Relaxed structures: Cs2O

Films of Cs2O with (11-20) faces were cut to different thicknesses. Each has the bulk's composition, and bare surfaces. The in-plane lattice was held at the bulk's, and all atoms relaxed.

Cs2O (R-3m), relaxed in AM05 (SIESTA):
{"group": "R-3m", "cell": {"a": 4.171, "c": 21.996}, "sites": [["Cs", "6c", 0, 0, 0.2648], ["O", "3a", 0, 0, 0]]}

The (11-20) surface of Cs2O (R-3m), 4.3 Å film, relaxed in AM05 (SIESTA):
6
Lattice="7.7094 0.0085 0 -2.2638 6.8598 0 0 0 15.1316" pbc="T T F"
Cs 0.722 2.132 6.241
Cs 4.724 4.736 6.241
O 0 0 7.562
O -1.132 3.43 7.569
Cs 5.856 1.306 8.891
Cs -0.41 5.562 8.891

The (11-20) surface of Cs2O (R-3m), 6.4 Å film, relaxed in AM05 (SIESTA):
9
Lattice="7.7094 0.0085 0 -2.2638 6.8598 0 0 0 17.2633" pbc="T T F"
Cs 0.722 1.799 6.447
Cs 4.723 5.069 6.447
O -1.132 3.43 6.868
O 0 0 8.632
Cs 5.396 1.693 8.632
Cs 0.049 5.175 8.632
O -1.132 3.43 10.395
Cs 0.722 1.799 10.816
Cs 4.723 5.069 10.816

The (11-20) surface of Cs2O (R-3m), 8.5 Å film, relaxed in PBE (our DFT code):
12
Lattice="7.9227 0.0304 0 -2.3071 6.9912 0 0 0 19.3949" pbc="T T F"
Cs 0.684 1.888 6.26
Cs 4.931 5.133 6.26
O -1.154 3.496 7.174
O 0 0 8.148
Cs 5.717 1.66 8.823
Cs -0.102 5.362 8.823
Cs 1.052 1.866 10.572
Cs 4.564 5.155 10.572
O -1.154 3.496 11.247
O 0 0 12.221
Cs 6.085 1.638 13.135
Cs -0.469 5.384 13.135

The (11-20) surface of Cs2O (R-3m), 8.5 Å film, relaxed in AM05 (SIESTA):
12
Lattice="7.7094 0.0085 0 -2.2638 6.8598 0 0 0 19.3949" pbc="T T F"
Cs 0.656 1.896 6.33
Cs 4.789 4.972 6.33
O -1.132 3.43 7.352
O 0 0 8.126
Cs 5.533 1.564 8.902
Cs -0.087 5.304 8.902
Cs 1.045 1.874 10.493
Cs 4.401 4.994 10.493
O -1.132 3.43 11.269
O 0 0 12.043
Cs 5.921 1.542 13.065
Cs -0.476 5.326 13.065

The (11-20) surface of Cs2O (R-3m), 10.7 Å film, relaxed in PBE (our DFT code):
15
Lattice="7.9227 0.0304 0 -2.3071 6.9912 0 0 0 21.5266" pbc="T T F"
Cs 0.737 1.822 6.344
Cs 4.879 5.199 6.344
O -1.154 3.496 6.895
O 0 0 8.446
Cs 5.637 1.792 8.687
Cs -0.022 5.23 8.687
Cs 0.963 1.68 10.763
O -1.154 3.496 10.763
Cs 4.652 5.342 10.763
Cs 5.637 1.792 12.839
Cs -0.022 5.23 12.839
O 0 0 13.08
O -1.154 3.496 14.632
Cs 0.737 1.822 15.183
Cs 4.879 5.199 15.183

The (11-20) surface of Cs2O (R-3m), 10.7 Å film, relaxed in AM05 (SIESTA):
15
Lattice="7.7094 0.0085 0 -2.2638 6.8598 0 0 0 21.5266" pbc="T T F"
Cs 0.724 1.8 6.431
Cs 4.721 5.068 6.431
O -1.132 3.43 7.01
O 0 0 8.474
Cs 5.442 1.733 8.738
Cs 0.003 5.135 8.738
Cs 0.959 1.645 10.763
O -1.132 3.43 10.763
Cs 4.487 5.223 10.763
Cs 5.442 1.733 12.789
Cs 0.003 5.135 12.789
O 0 0 13.052
O -1.132 3.43 14.516
Cs 0.724 1.8 15.095
Cs 4.721 5.068 15.095
